Relaxed structures: Cd8SeTe7

In Cd8SeTe7, every Cd atom was replaced by Mg, Zn or Hg. Each began in the structure of Cd8SeTe7, and the atoms and the lattice relaxed within its symmetry.

Cd8SeTe7 (R3m), relaxed in PBEsol (VASP):
{"group": "R3m", "cell": {"a": 4.557, "c": 89.239}, "sites": [["Cd", "3a", 0, 0, 0.1259], ["Cd", "3a", 0, 0, 0.248], ["Cd", "3a", 0, 0, 0.3747], ["Cd", "3a", 0, 0, 0.5015], ["Cd", "3a", 0, 0, 0.6235], ["Cd", "3a", 0, 0, 0.7503], ["Cd", "3a", 0, 0, 0.8771], ["Cd", "3a", 0, 0, 0.9991], ["Se", "3a", 0, 0, 0.2183], ["Te", "3a", 0, 0, 0.0944], ["Te", "3a", 0, 0, 0.3432], ["Te", "3a", 0, 0, 0.47], ["Te", "3a", 0, 0, 0.5921], ["Te", "3a", 0, 0, 0.7188], ["Te", "3a", 0, 0, 0.8455], ["Te", "3a", 0, 0, 0.9676]]}

Mg8SeTe7 (R3m), relaxed in PBEsol (VASP):
{"group": "R3m", "cell": {"a": 4.508, "c": 88.453}, "sites": [["Mg", "3a", 0, 0, 0.0011], ["Mg", "3a", 0, 0, 0.1225], ["Mg", "3a", 0, 0, 0.2496], ["Mg", "3a", 0, 0, 0.3769], ["Mg", "3a", 0, 0, 0.4982], ["Mg", "3a", 0, 0, 0.6254], ["Mg", "3a", 0, 0, 0.7527], ["Mg", "3a", 0, 0, 0.8739], ["Se", "3a", 0, 0, 0.7817], ["Te", "3a", 0, 0, 0.0326], ["Te", "3a", 0, 0, 0.154], ["Te", "3a", 0, 0, 0.2812], ["Te", "3a", 0, 0, 0.4084], ["Te", "3a", 0, 0, 0.5297], ["Te", "3a", 0, 0, 0.6569], ["Te", "3a", 0, 0, 0.9054]]}

Zn8SeTe7 (R3m), relaxed in PBEsol (VASP):
{"group": "R3m", "cell": {"a": 4.257, "c": 83.318}, "sites": [["Se", "3a", 0, 0, 0.2186], ["Te", "3a", 0, 0, 0.0944], ["Te", "3a", 0, 0, 0.3432], ["Te", "3a", 0, 0, 0.47], ["Te", "3a", 0, 0, 0.592], ["Te", "3a", 0, 0, 0.7188], ["Te", "3a", 0, 0, 0.8455], ["Te", "3a", 0, 0, 0.9676], ["Zn", "3a", 0, 0, 0.1259], ["Zn", "3a", 0, 0, 0.2479], ["Zn", "3a", 0, 0, 0.3747], ["Zn", "3a", 0, 0, 0.5014], ["Zn", "3a", 0, 0, 0.6235], ["Zn", "3a", 0, 0, 0.7503], ["Zn", "3a", 0, 0, 0.8771], ["Zn", "3a", 0, 0, 0.9991]]}

Hg8SeTe7 (R3m), relaxed in PBEsol (VASP):
{"group": "R3m", "cell": {"a": 4.578, "c": 89.609}, "sites": [["Hg", "3a", 0, 0, 0.0009], ["Hg", "3a", 0, 0, 0.123], ["Hg", "3a", 0, 0, 0.2498], ["Hg", "3a", 0, 0, 0.3764], ["Hg", "3a", 0, 0, 0.4987], ["Hg", "3a", 0, 0, 0.6253], ["Hg", "3a", 0, 0, 0.7518], ["Hg", "3a", 0, 0, 0.8742], ["Se", "3a", 0, 0, 0.7816], ["Te", "3a", 0, 0, 0.0323], ["Te", "3a", 0, 0, 0.1546], ["Te", "3a", 0, 0, 0.2812], ["Te", "3a", 0, 0, 0.4078], ["Te", "3a", 0, 0, 0.5301], ["Te", "3a", 0, 0, 0.6567], ["Te", "3a", 0, 0, 0.9056]]}

Hg8SeTe7 (R3m), held on the lattice of Cd8SeTe7, relaxed in r2SCAN (VASP):
{"group": "R3m", "cell": {"a": 4.602, "c": 90.118}, "sites": [["Hg", "3a", 0, 0, 0.0009], ["Hg", "3a", 0, 0, 0.123], ["Hg", "3a", 0, 0, 0.2498], ["Hg", "3a", 0, 0, 0.3765], ["Hg", "3a", 0, 0, 0.4986], ["Hg", "3a", 0, 0, 0.6253], ["Hg", "3a", 0, 0, 0.7518], ["Hg", "3a", 0, 0, 0.8742], ["Se", "3a", 0, 0, 0.7815], ["Te", "3a", 0, 0, 0.0323], ["Te", "3a", 0, 0, 0.1546], ["Te", "3a", 0, 0, 0.2812], ["Te", "3a", 0, 0, 0.4078], ["Te", "3a", 0, 0, 0.5301], ["Te", "3a", 0, 0, 0.6567], ["Te", "3a", 0, 0, 0.9056]]}

Hg8SeTe7 (R3m), held on the lattice of Cd8SeTe7, relaxed in PBEsol (VASP):
{"group": "R3m", "cell": {"a": 4.557, "c": 89.237}, "sites": [["Hg", "3a", 0, 0, 0.1258], ["Hg", "3a", 0, 0, 0.2481], ["Hg", "3a", 0, 0, 0.3747], ["Hg", "3a", 0, 0, 0.5014], ["Hg", "3a", 0, 0, 0.6235], ["Hg", "3a", 0, 0, 0.7503], ["Hg", "3a", 0, 0, 0.8771], ["Hg", "3a", 0, 0, 0.9991], ["Se", "3a", 0, 0, 0.2184], ["Te", "3a", 0, 0, 0.0944], ["Te", "3a", 0, 0, 0.3433], ["Te", "3a", 0, 0, 0.4699], ["Te", "3a", 0, 0, 0.5922], ["Te", "3a", 0, 0, 0.7188], ["Te", "3a", 0, 0, 0.8454], ["Te", "3a", 0, 0, 0.9677]]}
